Relaxed structures: Al2BiSbO8

Films of Al2BiSbO8 were cut with (010) or (100) faces. Each has the bulk's composition, and bare surfaces. Indices refer to the conventional cell of the ordered crystal (Cmmm). The in-plane lattice was held at the bulk's, and all atoms relaxed.

Al2BiSbO8 (Cmmm), relaxed in r2SCAN (VASP):
{"group": "Cmmm", "cell": {"a": 6.376, "b": 6.483, "c": 6.193}, "sites": [["Al", "4l", 0, 0.5, 0.2581], ["Bi", "2a", 0, 0, 0], ["O", "4g", 0.1783, 0.5, 0], ["O", "4h", 0.1909, 0.5, 0.5], ["O", "8n", 0, 0.207, 0.2629], ["Sb", "2d", 0, 0, 0.5]]}

Al2BiSbO8 (Cmmm), relaxed in PBEsol (VASP):
{"group": "Cmmm", "cell": {"a": 6.386, "b": 6.507, "c": 6.214}, "sites": [["Al", "4l", 0, 0.5, 0.2576], ["Bi", "2a", 0, 0, 0], ["O", "4g", 0.1773, 0.5, 0], ["O", "4h", 0.1897, 0.5, 0.5], ["O", "8n", 0, 0.2071, 0.2624], ["Sb", "2d", 0, 0, 0.5]]}

The (010) surface of Al2BiSbO8 (Cmmm), 9.8 Å film, relaxed in r2SCAN (VASP):
36
Lattice="6.1927 0 0 0 6.3761 0 0 0 22.203" pbc="T T F"
O 1.641 3.188 6.476
O 4.552 3.188 6.476
O 3.096 1.163 7.74
Bi 0 3.188 7.706
O 3.096 5.213 7.74
O 0 1.103 7.761
Sb 3.096 3.188 7.778
O 0 5.274 7.761
Al 1.586 0 7.957
Al 4.607 0 7.957
O 1.623 3.188 9.179
O 4.569 3.188 9.179
O 1.63 0 9.772
O 4.563 0 9.772
Bi 0 0 11.102
Sb 3.096 0 11.102
O 0 2.037 11.102
O 3.096 1.957 11.102
Al 1.6 3.188 11.102
Al 4.593 3.188 11.102
O 0 4.339 11.102
O 3.096 4.419 11.102
O 1.63 0 12.431
O 4.563 0 12.431
O 1.623 3.188 13.024
O 4.569 3.188 13.024
Al 1.586 0 14.246
Al 4.607 0 14.246
O 0 1.103 14.442
Sb 3.096 3.188 14.425
O 0 5.274 14.442
O 3.096 1.163 14.463
Bi 0 3.188 14.497
O 3.096 5.213 14.463
O 1.641 3.188 15.727
O 4.552 3.188 15.727

The (010) surface of Al2BiSbO8 (Cmmm), 9.8 Å film, relaxed in PBEsol (VASP):
36
Lattice="6.2144 0 0 0 6.3857 0 0 0 22.203" pbc="T T F"
O 1.642 3.193 6.456
O 4.572 3.193 6.456
O 0 1.099 7.743
O 3.107 1.159 7.724
Bi 0 3.193 7.702
O 3.107 5.226 7.724
O 0 5.286 7.743
Sb 3.107 3.193 7.766
Al 1.59 0 7.942
Al 4.624 0 7.942
O 1.626 3.193 9.175
O 4.589 3.193 9.175
O 1.632 0 9.766
O 4.582 0 9.766
Bi 0 0 11.102
Sb 3.107 0 11.102
O 0 2.046 11.102
O 3.107 1.967 11.102
Al 1.603 3.193 11.102
Al 4.612 3.193 11.102
O 0 4.34 11.102
O 3.107 4.419 11.102
O 1.632 0 12.438
O 4.582 0 12.438
O 1.626 3.193 13.028
O 4.589 3.193 13.028
Al 1.59 0 14.261
Al 4.624 0 14.261
Sb 3.107 3.193 14.437
O 0 1.099 14.46
O 3.107 1.159 14.479
Bi 0 3.193 14.501
O 3.107 5.226 14.479
O 0 5.286 14.46
O 1.642 3.193 15.747
O 4.572 3.193 15.747

The (100) surface of Al2BiSbO8 (Cmmm), 9.6 Å film, relaxed in r2SCAN (VASP):
36
Lattice="6.1927 0 0 0 6.4827 0 0 0 21.8081" pbc="T T F"
O 3.096 0 6.458
O 0 0 6.674
O 1.722 1.926 7.407
O 4.47 1.926 7.407
O 1.722 4.557 7.407
O 4.47 4.557 7.407
Al 1.633 0 7.536
Al 4.56 0 7.536
Bi 0 3.241 7.647
Sb 3.096 3.241 7.834
O 0 0 8.8
O 3.096 0 8.921
O 0 3.241 9.719
O 3.096 3.241 9.715
Bi 0 0 10.904
Sb 3.096 0 10.904
O 1.65 1.378 10.904
O 4.542 1.378 10.904
Al 1.544 3.241 10.904
Al 4.649 3.241 10.904
O 1.65 5.105 10.904
O 4.542 5.105 10.904
O 0 3.241 12.089
O 3.096 3.241 12.093
O 3.096 0 12.887
O 0 0 13.008
Sb 3.096 3.241 13.974
Bi 0 3.241 14.161
Al 1.633 0 14.272
Al 4.56 0 14.272
O 1.722 1.926 14.401
O 4.47 1.926 14.401
O 1.722 4.557 14.401
O 4.47 4.557 14.401
O 0 0 15.134
O 3.096 0 15.351

The (100) surface of Al2BiSbO8 (Cmmm), 9.6 Å film, relaxed in PBEsol (VASP):
36
Lattice="6.2144 0 0 0 6.5071 0 0 0 21.8081" pbc="T T F"
O 3.107 0 6.455
O 0 0 6.676
O 1.719 1.933 7.366
O 4.495 1.933 7.366
O 1.719 4.574 7.366
O 4.495 4.574 7.366
Al 1.639 0 7.541
Al 4.575 0 7.541
Bi 0 3.254 7.658
Sb 3.107 3.254 7.812
O 0 0 8.787
O 3.107 0 8.91
O 0 3.254 9.73
O 3.107 3.254 9.71
Bi 0 0 10.904
Sb 3.107 0 10.904
O 1.655 1.386 10.904
O 4.559 1.386 10.904
Al 1.551 3.254 10.904
Al 4.663 3.254 10.904
O 1.655 5.121 10.904
O 4.559 5.121 10.904
O 0 3.254 12.078
O 3.107 3.254 12.098
O 3.107 0 12.898
O 0 0 13.021
Sb 3.107 3.254 13.996
Bi 0 3.254 14.15
Al 1.639 0 14.267
Al 4.575 0 14.267
O 1.719 1.933 14.442
O 4.495 1.933 14.442
O 1.719 4.574 14.442
O 4.495 4.574 14.442
O 0 0 15.132
O 3.107 0 15.353
